Relaxed structures: Mg4ZrAg5

Biaxial strain was applied to Mg4ZrAg5 in the (110) plane. Positive strain is tensile. The atoms and the rest of the lattice relaxed, so that the only stress is the imposed one.

Mg4ZrAg5 (P4/mmm), relaxed in PBEsol (VASP):
{"group": "P4/mmm", "cell": {"a": 3.142, "c": 18.168}, "sites": [["Ag", "1d", 0.5, 0.5, 0.5], ["Ag", "2h", 0.5, 0.5, 0.1098], ["Ag", "2h", 0.5, 0.5, 0.3053], ["Mg", "2g", 0, 0, 0.2069], ["Mg", "2g", 0, 0, 0.4027], ["Zr", "1a", 0, 0, 0]]}

Mg4ZrAg5 (P4/mmm), -1% biaxial strain in the (110) plane, relaxed in r2SCAN (VASP):
{"group": "Cmmm", "cell": {"a": 4.443, "b": 4.523, "c": 17.988}, "sites": [["Ag", "2c", 0, 0.5, 0.5], ["Ag", "4l", 0, 0.5, 0.1117], ["Ag", "4l", 0, 0.5, 0.3061], ["Mg", "4k", 0, 0, 0.2082], ["Mg", "4k", 0, 0, 0.4031], ["Zr", "2a", 0, 0, 0]]}

Mg4ZrAg5 (P4/mmm), -1% biaxial strain in the (110) plane, relaxed in PBEsol (VASP):
{"group": "Cmmm", "cell": {"a": 4.4, "b": 4.478, "c": 17.988}, "sites": [["Ag", "2c", 0, 0.5, 0.5], ["Ag", "4l", 0, 0.5, 0.1104], ["Ag", "4l", 0, 0.5, 0.3055], ["Mg", "4k", 0, 0, 0.2072], ["Mg", "4k", 0, 0, 0.4027], ["Zr", "2a", 0, 0, 0]]}

Mg4ZrAg5 (P4/mmm), -0.5% biaxial strain in the (110) plane, relaxed in r2SCAN (VASP):
{"group": "Cmmm", "cell": {"a": 4.465, "b": 4.505, "c": 18.079}, "sites": [["Ag", "2c", 0, 0.5, 0.5], ["Ag", "4l", 0, 0.5, 0.1114], ["Ag", "4l", 0, 0.5, 0.306], ["Mg", "4k", 0, 0, 0.2081], ["Mg", "4k", 0, 0, 0.4031], ["Zr", "2a", 0, 0, 0]]}

Mg4ZrAg5 (P4/mmm), -0.5% biaxial strain in the (110) plane, relaxed in PBEsol (VASP):
{"group": "Cmmm", "cell": {"a": 4.422, "b": 4.46, "c": 18.079}, "sites": [["Ag", "2c", 0, 0.5, 0.5], ["Ag", "4l", 0, 0.5, 0.1101], ["Ag", "4l", 0, 0.5, 0.3054], ["Mg", "4k", 0, 0, 0.2071], ["Mg", "4k", 0, 0, 0.4027], ["Zr", "2a", 0, 0, 0]]}

Mg4ZrAg5 (P4/mmm), +0.5% biaxial strain in the (110) plane, relaxed in r2SCAN (VASP):
{"group": "Cmmm", "cell": {"a": 4.472, "b": 4.51, "c": 18.26}, "sites": [["Ag", "2c", 0, 0.5, 0.5], ["Ag", "4l", 0, 0.5, 0.1108], ["Ag", "4l", 0, 0.5, 0.3059], ["Mg", "4k", 0, 0, 0.2077], ["Mg", "4k", 0, 0, 0.403], ["Zr", "2a", 0, 0, 0]]}

Mg4ZrAg5 (P4/mmm), +0.5% biaxial strain in the (110) plane, relaxed in PBEsol (VASP):
{"group": "Cmmm", "cell": {"a": 4.427, "b": 4.466, "c": 18.26}, "sites": [["Ag", "2c", 0, 0.5, 0.5], ["Ag", "4l", 0, 0.5, 0.1095], ["Ag", "4l", 0, 0.5, 0.3051], ["Mg", "4k", 0, 0, 0.2067], ["Mg", "4k", 0, 0, 0.4025], ["Zr", "2a", 0, 0, 0]]}

Mg4ZrAg5 (P4/mmm), +1% biaxial strain in the (110) plane, relaxed in r2SCAN (VASP):
{"group": "Cmmm", "cell": {"a": 4.455, "b": 4.533, "c": 18.351}, "sites": [["Ag", "2c", 0, 0.5, 0.5], ["Ag", "4l", 0, 0.5, 0.1105], ["Ag", "4l", 0, 0.5, 0.3056], ["Mg", "4k", 0, 0, 0.2075], ["Mg", "4k", 0, 0, 0.4028], ["Zr", "2a", 0, 0, 0]]}

Mg4ZrAg5 (P4/mmm), +1% biaxial strain in the (110) plane, relaxed in PBEsol (VASP):
{"group": "Cmmm", "cell": {"a": 4.41, "b": 4.488, "c": 18.351}, "sites": [["Ag", "2c", 0, 0.5, 0.5], ["Ag", "4l", 0, 0.5, 0.1091], ["Ag", "4l", 0, 0.5, 0.305], ["Mg", "4k", 0, 0, 0.2065], ["Mg", "4k", 0, 0, 0.4024], ["Zr", "2a", 0, 0, 0]]}

Mg4ZrAg5 (P4/mmm), +1% biaxial strain in the (110) plane, other dimensions held, relaxed in r2SCAN (VASP):
{"group": "Cmmm", "cell": {"a": 4.488, "b": 4.533, "c": 18.351}, "sites": [["Ag", "2c", 0, 0.5, 0.5], ["Ag", "4l", 0, 0.5, 0.1103], ["Ag", "4l", 0, 0.5, 0.3057], ["Mg", "4k", 0, 0, 0.2075], ["Mg", "4k", 0, 0, 0.4029], ["Zr", "2a", 0, 0, 0]]}

Mg4ZrAg5 (P4/mmm), +1% biaxial strain in the (110) plane, other dimensions held, relaxed in PBEsol (VASP):
{"group": "Cmmm", "cell": {"a": 4.444, "b": 4.488, "c": 18.351}, "sites": [["Ag", "2c", 0, 0.5, 0.5], ["Ag", "4l", 0, 0.5, 0.109], ["Ag", "4l", 0, 0.5, 0.305], ["Mg", "4k", 0, 0, 0.2064], ["Mg", "4k", 0, 0, 0.4024], ["Zr", "2a", 0, 0, 0]]}
